Relaxed structures: Mg2SnSiO6

A uniaxial stress strained Mg2SnSiO6 along [0001]. Positive strain is tensile. The atoms and the rest of the lattice relaxed, so that the only stress is the imposed one.

Mg2SnSiO6 (R3), relaxed in PBE+D3(BJ) (our DFT code):
{"group": "R3", "cell": {"a": 5.054, "c": 13.642}, "sites": [["Mg", "3a", 0, 0, 0.3617], ["Mg", "3a", 0, 0, 0.6433], ["O", "9b", 0.0138, 0.7253, 0.2427], ["O", "9b", 0.0506, 0.3461, 0.7533], ["Si", "3a", 0, 0, 0.1534], ["Sn", "3a", 0, 0, 0.8535]]}

Mg2SnSiO6 (R3), +1.2% uniaxial strain along [0001], relaxed in PBE (VASP):
{"group": "R3", "cell": {"a": 5.078, "c": 13.945}, "sites": [["Mg", "3a", 0, 0, 0.3574], ["Mg", "3a", 0, 0, 0.6394], ["O", "9b", 0.0135, 0.3834, 0.5788], ["O", "9b", 0.0576, 0.6786, 0.4242], ["Si", "3a", 0, 0, 0.8459], ["Sn", "3a", 0, 0, 0.1481]]}

Mg2SnSiO6 (R3), +1.2% uniaxial strain along [0001], relaxed in PBE+D3(BJ) (our DFT code):
{"group": "R3", "cell": {"a": 5.045, "c": 13.811}, "sites": [["Mg", "3a", 0, 0, 0.3611], ["Mg", "3a", 0, 0, 0.6434], ["O", "9b", 0.0132, 0.7246, 0.2425], ["O", "9b", 0.0502, 0.3464, 0.7539], ["Si", "3a", 0, 0, 0.1538], ["Sn", "3a", 0, 0, 0.8525]]}

Mg2SnSiO6 (R3), +1.2% uniaxial strain along [0001], relaxed in r2SCAN (our DFT code):
{"group": "R3", "cell": {"a": 5.02, "c": 13.794}, "sites": [["Mg", "3a", 0, 0, 0.3602], ["Mg", "3a", 0, 0, 0.6432], ["O", "9b", 0.0115, 0.7233, 0.2422], ["O", "9b", 0.0501, 0.3463, 0.7547], ["Si", "3a", 0, 0, 0.1542], ["Sn", "3a", 0, 0, 0.8518]]}

Mg2SnSiO6 (R3), +2.4% uniaxial strain along [0001], relaxed in PBE (VASP):
{"group": "R3", "cell": {"a": 5.07, "c": 14.11}, "sites": [["Mg", "3a", 0, 0, 0.3602], ["Mg", "3a", 0, 0, 0.6424], ["O", "9b", 0.0112, 0.7236, 0.2423], ["O", "9b", 0.0497, 0.3472, 0.7551], ["Si", "3a", 0, 0, 0.1545], ["Sn", "3a", 0, 0, 0.8509]]}

Mg2SnSiO6 (R3), +2.4% uniaxial strain along [0001], relaxed in PBE+D3(BJ) (our DFT code):
{"group": "R3", "cell": {"a": 5.036, "c": 13.975}, "sites": [["Mg", "3a", 0, 0, 0.3605], ["Mg", "3a", 0, 0, 0.6433], ["O", "9b", 0.0126, 0.724, 0.2423], ["O", "9b", 0.0497, 0.3467, 0.7545], ["Si", "3a", 0, 0, 0.1542], ["Sn", "3a", 0, 0, 0.8516]]}

Mg2SnSiO6 (R3), +2.4% uniaxial strain along [0001], relaxed in r2SCAN (our DFT code):
{"group": "R3", "cell": {"a": 5.012, "c": 13.957}, "sites": [["Mg", "3a", 0, 0, 0.357], ["Mg", "3a", 0, 0, 0.6403], ["O", "9b", 0.0133, 0.383, 0.5781], ["O", "9b", 0.056, 0.6776, 0.4247], ["Si", "3a", 0, 0, 0.8454], ["Sn", "3a", 0, 0, 0.1491]]}

Mg2SnSiO6 (R3), +3.6% uniaxial strain along [0001], relaxed in PBE (VASP):
{"group": "R3", "cell": {"a": 5.063, "c": 14.275}, "sites": [["Mg", "3a", 0, 0, 0.3598], ["Mg", "3a", 0, 0, 0.6419], ["O", "9b", 0.0105, 0.7229, 0.2421], ["O", "9b", 0.0492, 0.3476, 0.7557], ["Si", "3a", 0, 0, 0.1549], ["Sn", "3a", 0, 0, 0.8501]]}

Mg2SnSiO6 (R3), +3.6% uniaxial strain along [0001], relaxed in PBE+D3(BJ) (our DFT code):
{"group": "R3", "cell": {"a": 5.029, "c": 14.139}, "sites": [["Mg", "3a", 0, 0, 0.3601], ["Mg", "3a", 0, 0, 0.6431], ["O", "9b", 0.012, 0.7234, 0.2421], ["O", "9b", 0.0493, 0.3471, 0.7551], ["Si", "3a", 0, 0, 0.1546], ["Sn", "3a", 0, 0, 0.8508]]}

Mg2SnSiO6 (R3), +3.6% uniaxial strain along [0001], relaxed in r2SCAN (our DFT code):
{"group": "R3", "cell": {"a": 5.004, "c": 14.121}, "sites": [["Mg", "3a", 0, 0, 0.3572], ["Mg", "3a", 0, 0, 0.6407], ["O", "9b", 0.0137, 0.3826, 0.5775], ["O", "9b", 0.0553, 0.6769, 0.4249], ["Si", "3a", 0, 0, 0.845], ["Sn", "3a", 0, 0, 0.15]]}

Mg2SnSiO6 (R3), +3.6% uniaxial strain along [0001], other dimensions held, relaxed in PBE (VASP):
{"group": "R3", "cell": {"a": 5.086, "c": 14.275}, "sites": [["Mg", "3a", 0, 0, 0.3589], ["Mg", "3a", 0, 0, 0.64], ["O", "9b", 0.0145, 0.3829, 0.5774], ["O", "9b", 0.056, 0.6762, 0.4246], ["Si", "3a", 0, 0, 0.845], ["Sn", "3a", 0, 0, 0.1501]]}

Mg2SnSiO6 (R3), +3.6% uniaxial strain along [0001], other dimensions held, relaxed in PBE+D3(BJ) (our DFT code):
{"group": "R3", "cell": {"a": 5.056, "c": 14.139}, "sites": [["Mg", "3a", 0, 0, 0.3578], ["Mg", "3a", 0, 0, 0.6397], ["O", "9b", 0.014, 0.383, 0.5781], ["O", "9b", 0.0564, 0.6775, 0.4245], ["Si", "3a", 0, 0, 0.8454], ["Sn", "3a", 0, 0, 0.1494]]}

Mg2SnSiO6 (R3), +3.6% uniaxial strain along [0001], other dimensions held, relaxed in r2SCAN (our DFT code):
{"group": "R3", "cell": {"a": 5.027, "c": 14.121}, "sites": [["Mg", "3a", 0, 0, 0.3595], ["Mg", "3a", 0, 0, 0.642], ["O", "9b", 0.0093, 0.7217, 0.2418], ["O", "9b", 0.0496, 0.3472, 0.756], ["Si", "3a", 0, 0, 0.155], ["Sn", "3a", 0, 0, 0.8499]]}
